Relaxed structures from a DFT study of interstitial Co in C (Fd-3m)

They can include metastable forms and reference structures, such as a clean host or a free molecule. Learned potentials proposed many of the starting structures, and made any amorphous part.

A periodic cell (C128Co, charge +1, net moment 2 μB), relaxed in DD-RSH-CAM:
129
Lattice="7.1195 -7.1195 0 7.1195 0 7.1195 0 -7.1195 7.1195" pbc="T T T"
C 6.676 -5.79 1.324
C 4.895 -4.012 1.328
C 3.117 -2.233 1.324
C 1.338 -0.451 1.321
C 7.565 -8.46 2.211
C 5.784 -6.669 2.204
C 4.005 -4.901 2.213
C 2.237 -3.122 2.205
C 6.686 -7.54 3.091
C 4.895 -5.785 3.102
C 8.454 -5.791 3.102
C 3.122 -4.012 3.102
C 6.675 -4.011 3.103
C 1.368 -2.221 3.092
C 4.897 -2.233 3.103
C 3.117 -0.454 3.102
C 7.692 -10.239 3.994
C 9.357 -8.454 3.992
C 5.78 -8.332 3.987
C 3.996 -6.669 3.992
C 7.571 -6.669 3.992
C 2.237 -4.909 3.992
C 5.784 -4.899 3.992
C 4.007 -3.122 3.992
C 8.471 -7.557 4.884
C 4.885 -7.54 4.892
C 3.117 -5.79 4.882
C 6.676 -5.786 4.882
C 10.219 -5.808 4.885
C 1.368 -4.022 4.892
C 4.896 -4.011 4.881
C 8.449 -4.013 4.882
C 3.122 -2.232 4.882
C 6.675 -2.233 4.881
C 4.895 -0.458 4.882
C 6.784 -9.253 4.983
C 7.564 -12.022 5.773
C 9.356 -10.242 5.779
C 4.003 -8.462 5.772
C 11.125 -8.463 5.771
C 7.609 -8.416 5.817
C 2.224 -6.681 5.771
C 5.784 -6.669 5.779
C 9.343 -6.682 5.772
C 4.005 -4.901 5.771
C 7.562 -4.901 5.771
C 5.784 -3.122 5.769
C 5.784 -10.245 5.901
C 6.685 -11.142 6.694
C 4.887 -9.343 6.693
C 8.471 -9.35 6.677
C 3.115 -7.571 6.663
C 6.678 -7.557 6.676
C 10.236 -7.573 6.661
C 1.337 -5.793 6.663
C 4.896 -5.791 6.66
C 8.454 -5.791 6.661
C 12.013 -5.808 6.678
C 3.117 -4.012 6.661
C 6.676 -4.012 6.656
C 10.219 -4.015 6.678
C 4.895 -2.232 6.656
C 8.454 -2.232 6.66
C 6.676 -0.453 6.661
C 11.116 -10.241 7.54
C 12.904 -8.454 7.539
C 5.783 -4.909 7.539
C 7.571 -3.122 7.538
C 7.563 -13.801 7.552
C 5.784 -12.029 7.565
C 9.344 -12.02 7.552
C 3.997 -10.241 7.564
C 7.571 -10.242 7.565
C 2.225 -8.463 7.552
C 5.783 -8.455 7.564
C 9.343 -8.462 7.552
C 4.005 -6.682 7.552
C 7.562 -6.682 7.552
C 11.123 -6.682 7.552
C 9.343 -4.902 7.552
C 8.454 -11.131 8.443
C 6.676 -9.351 8.448
C 10.22 -9.349 8.427
C 4.897 -7.573 8.443
C 8.454 -7.573 8.443
C 12.013 -7.556 8.425
C 3.115 -5.793 8.441
C 6.678 -5.807 8.426
C 10.236 -5.791 8.443
C 4.886 -4.022 8.41
C 8.471 -4.014 8.427
C 6.687 -2.222 8.41
C 12.909 -10.245 9.204
C 9.344 -13.801 9.332
C 7.563 -12.02 9.333
C 11.123 -12.022 9.332
C 5.784 -10.242 9.335
C 9.331 -10.242 9.325
C 4.005 -8.463 9.333
C 7.562 -8.463 9.333
C 11.078 -8.416 9.285
C 5.783 -6.695 9.324
C 9.343 -6.682 9.332
C 7.609 -4.947 9.286
C 11.913 -9.241 10.12
C 6.777 -4.112 10.114
C 10.204 -11.141 10.212
C 8.449 -9.351 10.221
C 6.676 -7.578 10.222
C 10.219 -7.556 10.219
C 4.886 -5.824 10.212
C 8.47 -5.807 10.219
C 11.116 -13.814 11.111
C 12.903 -12.15 11.111
C 9.33 -12.029 11.111
C 7.561 -10.242 11.111
C 10.993 -10.241 11.114
Co 12.897 -10.242 11.112
C 5.784 -8.465 11.112
C 9.33 -8.454 11.112
C 7.571 -6.695 11.112
C 10.202 -9.341 12.012
C 8.454 -7.572 12.002
C 6.686 -5.824 12.012
C 11.909 -11.237 12.108
C 12.903 -13.815 12.899
C 11.076 -12.068 12.938
C 9.33 -10.241 12.899
C 7.562 -8.463 12.89

A periodic cell (C128Co, net moment 1 μB), relaxed in DD-RSH-CAM:
129
Lattice="7.1195 -7.1195 0 7.1195 0 7.1195 0 -7.1195 7.1195" pbc="T T T"
C 7.325 -6.812 0.712
C 4.903 -4.024 1.341
C 6.625 -5.783 1.402
C 3.141 -2.273 1.376
C 1.287 -0.499 1.484
C 4.011 -4.912 2.23
C 2.229 -3.143 2.244
C 7.551 -8.518 2.292
C 5.755 -6.688 2.27
C 4.899 -5.805 3.127
C 8.455 -5.801 3.137
C 3.125 -4.014 3.112
C 6.686 -4.022 3.123
C 1.333 -2.26 3.145
C 4.903 -2.239 3.125
C 3.119 -0.464 3.134
C 6.663 -7.594 3.151
C 7.57 -10.251 4.014
C 5.782 -8.477 4.027
C 9.345 -8.475 4.021
C 4.035 -6.684 3.988
C 7.563 -6.696 4.024
C 2.241 -4.884 3.98
C 5.794 -4.912 4.013
C 4.013 -3.127 4.012
C 3.208 -5.746 4.818
C 6.679 -9.367 4.91
C 4.905 -7.583 4.903
C 8.458 -7.584 4.91
C 6.68 -5.804 4.908
C 10.237 -5.805 4.909
C 1.34 -3.992 4.878
C 4.914 -4.016 4.902
C 8.459 -4.031 4.904
C 6.658 -2.266 4.886
C 3.122 -2.238 4.904
C 4.894 -0.464 4.908
C 2.338 -6.513 5.618
C 7.576 -11.986 5.764
C 5.788 -10.258 5.8
C 9.353 -10.24 5.789
C 4.024 -8.48 5.792
C 7.567 -8.474 5.798
C 11.123 -8.475 5.798
C 5.791 -6.694 5.796
C 9.346 -6.696 5.798
C 4.039 -4.889 5.782
C 7.566 -4.918 5.797
C 5.781 -3.14 5.795
C 1.488 -5.594 6.515
C 6.683 -11.14 6.682
C 4.909 -9.37 6.685
C 8.459 -9.361 6.684
C 3.218 -7.604 6.705
C 6.681 -7.585 6.687
C 10.236 -7.585 6.687
Co 1.339 -7.302 6.712
C 4.91 -5.798 6.683
C 8.459 -5.806 6.686
C 12.012 -5.802 6.69
C 3.146 -3.995 6.682
C 6.676 -4.032 6.687
C 10.242 -4.031 6.686
C 4.882 -2.26 6.693
C 8.459 -2.314 6.692
C 6.554 -0.506 6.736
C 5.784 -12.03 7.578
C 9.376 -11.99 7.551
C 4.017 -10.263 7.578
C 7.568 -10.253 7.574
C 11.128 -10.251 7.572
C 2.28 -8.566 7.632
C 5.791 -8.475 7.577
C 9.345 -8.474 7.575
C 12.855 -8.515 7.592
C 4.029 -6.692 7.58
C 7.567 -6.695 7.575
C 11.121 -6.696 7.579
C 5.788 -4.916 7.575
C 9.347 -4.918 7.577
C 7.559 -3.156 7.586
C 8.461 -11.143 8.457
C 6.682 -9.363 8.463
C 10.235 -9.366 8.466
C 4.908 -7.581 8.471
C 8.459 -7.584 8.463
C 11.997 -7.593 8.48
C 3.107 -5.81 8.453
C 6.679 -5.805 8.464
C 10.238 -5.805 8.464
C 4.893 -4.031 8.466
C 8.458 -4.032 8.469
C 6.665 -2.266 8.48
C 9.333 -13.815 9.379
C 7.566 -12.03 9.36
C 11.118 -12.042 9.353
C 5.791 -10.251 9.354
C 9.343 -10.258 9.352
C 12.897 -10.268 9.364
C 4.014 -8.473 9.364
C 7.567 -8.474 9.352
C 11.118 -8.476 9.358
C 5.787 -6.695 9.355
C 9.347 -6.693 9.35
C 7.566 -4.914 9.352
C 10.235 -11.148 10.245
C 8.461 -9.367 10.237
C 6.675 -7.58 10.236
C 10.245 -7.583 10.236
C 4.895 -5.808 10.246
C 8.46 -5.793 10.228
C 12.012 -9.368 10.251
C 6.677 -4.03 10.251
C 11.125 -13.816 11.139
C 9.344 -12.035 11.138
C 12.904 -12.041 11.14
C 7.569 -10.26 11.128
C 11.123 -10.257 11.138
C 5.783 -8.47 11.131
C 9.351 -8.473 11.117
C 7.56 -6.683 11.107
C 8.466 -7.557 11.922
C 12.018 -11.147 12.028
C 10.235 -9.361 12.027
C 6.687 -5.805 12.033
C 12.89 -13.816 12.93
C 11.126 -12.036 12.919
C 9.35 -10.271 12.912
C 7.51 -8.551 12.882

A periodic cell (C128Co, net moment 1 μB), relaxed in DD-RSH-CAM:
129
Lattice="7.1195 -7.1195 0 7.1195 0 7.1195 0 -7.1195 7.1195" pbc="T T T"
C 6.683 -5.791 1.316
C 4.9 -4.014 1.328
C 3.126 -2.229 1.319
C 1.355 -0.441 1.302
C 7.588 -8.446 2.185
C 5.802 -6.66 2.19
C 4.014 -4.9 2.212
C 2.256 -3.113 2.186
C 1.406 -2.213 3.05
C 6.704 -7.516 3.054
C 4.909 -5.785 3.095
C 8.469 -5.779 3.093
C 3.132 -4.007 3.094
C 6.687 -4.007 3.095
C 4.909 -2.228 3.094
C 3.138 -0.442 3.091
C 7.714 -10.183 3.949
C 5.844 -8.336 3.946
C 9.379 -8.441 3.976
C 4.017 -6.674 3.986
C 7.589 -6.657 3.977
C 2.243 -4.898 3.986
C 5.796 -4.895 3.985
C 4.019 -3.117 3.984
C 6.938 -9.113 4.757
C 4.921 -7.55 4.874
C 8.499 -7.537 4.882
C 3.13 -5.786 4.873
C 6.69 -5.782 4.873
C 10.219 -5.818 4.885
C 1.369 -3.995 4.872
C 4.908 -4.007 4.873
C 8.46 -4.009 4.878
C 3.135 -2.225 4.872
C 6.687 -2.228 4.874
C 4.907 -0.452 4.875
C 7.562 -12.006 5.76
C 9.364 -10.234 5.767
C 4.021 -8.464 5.764
C 11.136 -8.46 5.764
C 7.627 -8.406 5.785
C 2.237 -6.675 5.762
C 5.8 -6.67 5.768
C 9.354 -6.679 5.764
C 4.017 -4.897 5.763
C 7.572 -4.898 5.766
C 5.795 -3.118 5.762
C 5.618 -10.378 5.977
C 3.133 -7.565 6.65
C 1.346 -5.78 6.647
C 6.659 -11.153 6.695
C 4.873 -9.352 6.707
C 8.471 -9.346 6.657
C 6.69 -7.564 6.659
C 10.245 -7.575 6.657
C 4.91 -5.786 6.652
C 8.461 -5.792 6.657
C 12.013 -5.822 6.681
C 3.129 -4.005 6.652
C 6.686 -4.008 6.651
C 10.209 -4.025 6.687
C 4.908 -2.228 6.651
C 8.463 -2.228 6.655
C 6.687 -0.448 6.652
C 7.576 -13.792 7.538
C 9.354 -12.012 7.541
C 7.564 -10.238 7.545
C 11.131 -10.237 7.538
C 2.239 -8.455 7.539
C 5.792 -8.46 7.549
C 9.352 -8.464 7.547
C 12.916 -8.455 7.537
C 4.018 -6.674 7.543
C 7.571 -6.682 7.545
C 5.796 -4.902 7.538
C 7.579 -3.119 7.537
C 5.791 -12.044 7.573
C 3.985 -10.238 7.576
C 11.13 -6.693 7.556
C 9.34 -4.904 7.556
C 8.461 -11.124 8.43
C 6.683 -9.349 8.437
C 10.24 -9.348 8.43
C 4.911 -7.569 8.431
C 8.465 -7.572 8.437
C 12.027 -7.563 8.43
C 3.129 -5.782 8.433
C 6.691 -5.798 8.425
C 10.243 -5.793 8.443
C 4.904 -4.009 8.415
C 8.475 -4.011 8.427
C 6.698 -2.221 8.411
C 9.359 -13.791 9.32
C 7.573 -12.015 9.321
C 11.137 -12.011 9.327
C 5.793 -10.24 9.328
C 9.345 -10.239 9.321
C 12.921 -10.239 9.255
C 4.019 -8.455 9.323
C 7.572 -8.461 9.325
C 11.117 -8.44 9.306
C 5.794 -6.687 9.317
C 9.355 -6.683 9.33
C 7.608 -4.92 9.294
C 12.003 -9.29 10.14
C 6.747 -4.064 10.12
C 10.225 -11.133 10.217
C 8.462 -9.348 10.215
C 6.687 -7.572 10.213
C 10.242 -7.565 10.218
C 4.903 -5.804 10.207
C 8.477 -5.796 10.214
C 11.132 -13.803 11.105
C 12.945 -12.118 11.071
C 9.345 -12.024 11.107
C 7.572 -10.238 11.106
C 11.03 -10.246 11.135
C 5.795 -8.459 11.104
C 9.345 -8.454 11.109
C 7.582 -6.689 11.105
Co 12.937 -10.251 11.389
C 10.216 -9.34 12.006
C 8.467 -7.567 11.992
C 6.695 -5.808 11.993
C 11.837 -11.223 12.191
C 12.912 -13.807 12.888
C 11.046 -12.109 12.944
C 9.338 -10.24 12.897
C 7.575 -8.457 12.883
